Relaxed structures: BaPdZnAs2

Biaxial strain was applied to BaPdZnAs2 in the (001) plane. Positive strain is tensile. Indices refer to the conventional cell of the ordered crystal (C2/m). On the tetragonal axes of the simpler crystal in which Zn and Pd aren't told apart, (001) is of the type {101}. The atoms and the rest of the lattice relaxed, so that the only stress is the imposed one.

BaPdZnAs2 (C2/m), +0.8% biaxial strain in the (001) plane, relaxed in PBE (Quantum ESPRESSO):
{"group": "C2/m", "cell": {"a": 13.124, "b": 4.329, "c": 8.61, "beta": 110.12}, "sites": [["As", "4i", 0.1309, 0.5, 0.8235], ["As", "4i", 0.1368, 0.5, 0.3332], ["Ba", "2a", 0, 0, 0], ["Ba", "2c", 0, 0, 0.5], ["Pd", "4i", 0.2464, 0, 0.362], ["Zn", "4i", 0.2467, 0.5, 0.1362]]}

BaPdZnAs2 (C2/m), +1.6% biaxial strain in the (001) plane, relaxed in PBE (Quantum ESPRESSO):
{"group": "C2/m", "cell": {"a": 13.229, "b": 4.363, "c": 8.578, "beta": 110.28}, "sites": [["As", "4i", 0.1314, 0.5, 0.8225], ["As", "4i", 0.1379, 0.5, 0.3329], ["Ba", "2a", 0, 0, 0], ["Ba", "2c", 0, 0, 0.5], ["Pd", "4i", 0.2458, 0, 0.3618], ["Zn", "4i", 0.2468, 0.5, 0.1357]]}

BaPdZnAs2 (C2/m), +2.4% biaxial strain in the (001) plane, relaxed in PBE (Quantum ESPRESSO):
{"group": "C2/m", "cell": {"a": 13.331, "b": 4.398, "c": 8.552, "beta": 110.52}, "sites": [["As", "4i", 0.1319, 0.5, 0.8212], ["As", "4i", 0.1388, 0.5, 0.3319], ["Ba", "2a", 0, 0, 0], ["Ba", "2c", 0, 0, 0.5], ["Pd", "4i", 0.2452, 0, 0.3621], ["Zn", "4i", 0.2468, 0.5, 0.1351]]}

BaPdZnAs2 (C2/m), +2.4% biaxial strain in the (001) plane, other dimensions held, relaxed in PBE (Quantum ESPRESSO):
{"group": "C2/m", "cell": {"a": 13.333, "b": 4.398, "c": 8.668, "beta": 110.42}, "sites": [["As", "4i", 0.1325, 0.5, 0.8232], ["As", "4i", 0.1401, 0.5, 0.3341], ["Ba", "2a", 0, 0, 0], ["Ba", "2c", 0, 0, 0.5], ["Pd", "4i", 0.246, 0, 0.3617], ["Zn", "4i", 0.2466, 0.5, 0.1356]]}
